Crystal record: Sr2ZnP2 (I4/mmm)

This crystal was modelled from Sr2ZnN2 (I4/mmm) by replacing N by P.

VASP relaxed the cell in r2SCAN, with PBE PAW potentials (P, Zn, Sr_sv), a 520 eV cutoff, Gaussian smearing of 0.02 eV. That geometry also served for the hybrid HSE06@PBE (GPAW). A copy was also relaxed with PBEsol (VASP) and the machine-learned potential PET-MAD-S 1.6.

Computing times, on virtual CPUs of a shared Intel Xeon server
Method | k-points | One run
r2SCAN (VASP) | 6×6×6 | not given
r2SCAN (GPAW) | 6×6×6 | 5.3 min on 8 CPUs
PBEsol (VASP) | 6×6×6 | not given
mBJ (VASP) | 6×6×6 | not given
HSE06@PBE (GPAW) | 3×3×3 | 2.6 min on 2 CPUs
PET-MAD-S 1.6 | n/a | under 1 s on 1 CPU
One run is the wall time to compute the 5-atom cell from scratch, at fixed geometry with those k-points, plus any analysis of its bands, orbitals and charges, which differs between methods.

The formation energy's elemental references include orthorhombic P.

data_Sr2ZnP2
_symmetry_space_group_name_H-M 'I4/mmm'
_symmetry_Int_Tables_number 139
_cell_length_a 4.413
_cell_length_b 4.413
_cell_length_c 15.247
_cell_angle_alpha 90
_cell_angle_beta 90
_cell_angle_gamma 90
loop_
_atom_site_label
_atom_site_fract_x
_atom_site_fract_y
_atom_site_fract_z
P1 0 0 0.1435
Zn1 0 0 0
Sr1 0 0 0.3431

Sr has 5 P at 3.04 to 3.13 Å.

Property | Method and value
Band gap (eV) | r2SCAN gives 0.75, HSE06@PBE gives 1.21, PBEsol gives 0.30
Formation energy (eV/atom) | r2SCAN gives −1.030, PBEsol gives −0.837, PET-MAD-S 1.6 gives −1.056
Volume per atom (Å³) | r2SCAN gives 29.69, PBEsol gives 28.69, PET-MAD-S 1.6 gives 29.55
Bulk modulus (GPa) | PET-MAD-S 1.6 gives 39
Harmonic-mean electron mass (m_e) | r2SCAN gives 0.465, PBEsol gives 0.420
Harmonic-mean hole mass (m_e) | r2SCAN gives 0.45, PBEsol gives 0.40
Highest TO phonon at Γ (cm⁻¹) | PBEsol gives 414, PET-MAD-S 1.6 gives 416

In r2SCAN the gap is indirect; the valence edge is mainly P p; the conduction edge is mainly Sr d and Zn p.

At 0 K, PBEsol finds almost no stiffness against one strain.